Relaxed structures: SnGeSe2

The amount of Bi in SnGeSe2 was varied, by putting it in place of one Sn atom in cells of 32 and 16 atoms. In each cell the atoms and the lattice relaxed.

SnGeSe2 (Pmn21), relaxed in LDA (CP2K):
{"group": "Pmn2_1", "cell": {"a": 3.949, "b": 10.944, "c": 4.376}, "sites": [["Ge", "2a", 0, 0.626, 0.125], ["Se", "2a", 0, 0.3985, 0.0014], ["Se", "2a", 0, 0.8903, 0.4732], ["Sn", "2a", 0, 0.1403, 0.4004]]}

Bi substituting for Sn in SnGeSe2 (Pmn21), 12.5% Bi, relaxed in rev-vdW-DF2 (VASP):
32
Lattice="0 -0.002 8.724 8.0541 -0.001 4.362 0 11.4923 -0.002" pbc="T T T"
Ge 0.012 7.119 0.493
Sn 0.005 1.609 1.832
Se 0.006 10.274 2.086
Se 2.014 6.915 2.219
Ge 2.014 4.33 2.663
Sn 6.028 9.892 4.018
Bi 2.014 9.937 4.062
Se 6.048 1.18 4.246
Se 2.014 1.31 4.236
Se 4.028 4.552 4.358
Ge 0.002 7.097 4.799
Ge 4.025 7.097 4.799
Sn 4.033 1.624 6.204
Se 0.013 10.299 6.383
Se 4.014 10.299 6.383
Se 2.014 6.907 6.496
Se 6.036 6.915 6.532
Ge 2.014 4.363 6.992
Ge 6.033 4.377 7.016
Sn 2.014 9.875 8.352
Sn 6.053 9.891 8.38
Se 2.014 1.167 8.61
Se 6.033 1.179 8.608
Se 0.012 4.581 8.716
Se 4.015 4.581 8.716
Se 8.053 4.551 8.72
Ge 4.015 7.117 9.217
Sn 4.022 1.607 10.556
Sn 8.049 1.623 10.566
Se 4.021 10.272 10.81
Se 6.045 6.914 10.894
Ge 6.048 4.376 11.379

Bi substituting for Sn in SnGeSe2 (Pmn21), 12.5% Bi, relaxed in LDA (CP2K):
32
Lattice="0 -0.0038 8.5676 7.8829 -0.0019 4.2838 0 11.1866 -0.0044" pbc="T T T"
Ge 0.013 6.96 0.486
Sn 0.001 1.595 1.779
Se 1.971 6.73 2.18
Ge 1.971 4.188 2.618
Sn 5.901 9.594 3.926
Bi 1.971 9.645 3.963
Se 5.916 1.157 4.175
Se 1.971 1.288 4.168
Se 3.945 4.427 4.285
Ge 3.95 6.925 4.723
Sn 3.948 1.606 6.083
Se 0.008 10.022 6.284
Se 3.933 10.022 6.284
Se 7.876 9.995 6.314
Se 1.971 6.726 6.389
Se 5.907 6.731 6.421
Ge 1.971 4.219 6.874
Ge 5.902 4.224 6.897
Sn 1.971 9.586 8.189
Sn 5.923 9.593 8.209
Se 1.971 1.149 8.458
Se 5.908 1.155 8.459
Se 7.879 4.425 8.569
Se 0.013 4.455 8.566
Se 3.928 4.455 8.566
Ge 7.874 6.923 9.007
Ge 3.929 6.956 9.054
Sn 3.94 1.591 10.346
Sn 7.877 1.605 10.366
Se 3.948 9.993 10.597
Se 5.917 6.729 10.704
Ge 5.922 4.222 11.181

Bi substituting for Sn in SnGeSe2 (Pmn21), 25% Bi, relaxed in rev-vdW-DF2 (VASP):
16
Lattice="-3.9996 0.0185 -4.4067 3.9996 0.0185 -4.4067 0 -11.4522 0.0448" pbc="T T T"
Se 0.004 -6.872 -8.76
Ge 0.001 -4.325 -8.268
Sn 0.006 -9.802 -6.959
Se -0.038 -1.18 -6.805
Se -2 -4.552 -6.566
Se 2 -4.5 -6.532
Ge -2 -7.101 -6.077
Ge 2 -7.079 -6.05
Sn -2 -1.556 -4.76
Bi 2 -1.594 -4.77
Se 2 -10.208 -4.552
Se -2 -10.228 -4.51
Se -0.004 -6.89 -4.353
Ge -0.001 -4.343 -3.862
Sn -0.006 -9.82 -2.553
Se 0.038 -1.198 -2.398

Bi substituting for Sn in SnGeSe2 (Pmn21), 25% Bi, relaxed in r2SCAN+rVV10 (VASP):
16
Lattice="-3.939 0.0172 -4.4714 3.939 0.0172 -4.4714 0 -11.3925 0.0424" pbc="T T T"
Ge -0.002 -4.309 -8.378
Sn 0.006 -9.766 -7.092
Se -0.039 -1.164 -6.862
Se 1.969 -4.501 -6.68
Ge -1.969 -7.072 -6.15
Ge 1.969 -7.043 -6.133
Sn -1.969 -1.532 -4.86
Bi 1.969 -1.575 -4.823
Se 1.969 -10.153 -4.566
Se -1.969 -10.182 -4.532
Se -0.001 -6.833 -4.461
Ge 0.002 -4.327 -3.907
Sn -0.006 -9.783 -2.621
Se 0.039 -1.182 -2.39
Se 1.969 -4.577 -2.23
Se 0.001 -6.85 0.011

Bi substituting for Sn in SnGeSe2 (Pmn21), 25% Bi, relaxed in LDA (CP2K):
16
Lattice="-3.923 0.0181 -4.3276 3.923 0.0181 -4.3276 0 -11.1593 0.0443" pbc="T T T"
Se 0.004 -6.702 -8.595
Ge 0.006 -4.2 -8.113
Sn 0.003 -9.525 -6.853
Se -0.045 -1.149 -6.682
Se -1.962 -4.435 -6.441
Se 1.962 -4.397 -6.41
Ge -1.962 -6.945 -5.961
Ge 1.962 -6.937 -5.93
Bi 1.962 -1.577 -4.698
Sn -1.962 -1.534 -4.7
Se 1.962 -9.909 -4.462
Se -1.962 -9.952 -4.421
Se -0.004 -6.721 -4.267
Ge -0.006 -4.218 -3.785
Sn -0.003 -9.544 -2.525
Se 0.045 -1.167 -2.355
